Crystal record: Ta12Ir3Rh (Fm-3)

Ta12Ir3Rh was built from Ta3Ir (Pm-3n) by replacing 25% of the Ir by Rh in an ordered pattern.

How was it computed?
r2SCAN: meta-GGA DFT (VASP), gave the structure
PBEsol: plane-wave DFT (Quantum ESPRESSO), relaxed for itself
PET-OMat-S: machine-learned potential, relaxed for itself
OFR2: meta-GGA DFT (VASP), at the r2SCAN geometry

Computing times, on virtual CPUs of a shared Intel Xeon server
Method | k-points | One run
r2SCAN (VASP) | 6×6×6 | not given
PBEsol (Quantum ESPRESSO) | 6×6×6 | 4.1 min on 8 CPUs
OFR2 (VASP) | 6×6×6 | not given
PET-OMat-S | n/a | under 1 s on 1 CPU
One run is the wall time to compute the 16-atom cell from scratch, at fixed geometry with those k-points, plus any analysis of its bands, orbitals and charges, which differs between methods.

OFR2 is an orbital-free form of r2SCAN, made for metals, which takes the density's Laplacian in place of the kinetic energy density. The density of states is a broadened average over interpolated bands, and can be 20% or more from the value at the Fermi level itself.

Where are the atoms?
Cubic, Fm-3 (No. 202), with a = 10.290 Å
Ta 48h (0, 0.1251, 0.2503)
Rh 4a (0, 0, 0)
Ir 4b (0, 0, 1/2), 8c (1/4, 1/4, 1/4)

What does the calculation predict?
Property | Method and value
Formation energy (eV/atom) | r2SCAN gives −0.494, PBEsol gives −0.437, PET-OMat-S gives −0.444
Volume per atom (Å³) | r2SCAN gives 17.02, PBEsol gives 16.68, PET-OMat-S gives 17.25
Bulk modulus (GPa) | PET-OMat-S gives 223
Density of states within 0.4 eV of E_F (states/eV per atom) | r2SCAN gives 0.51, PBEsol gives 0.59, OFR2 gives 0.56

It has no band gap in r2SCAN, and the states at the Fermi level are mainly Ta d.

What is known of its stability?
At 0 K, PET-OMat-S finds no imaginary vibration at the zone centre.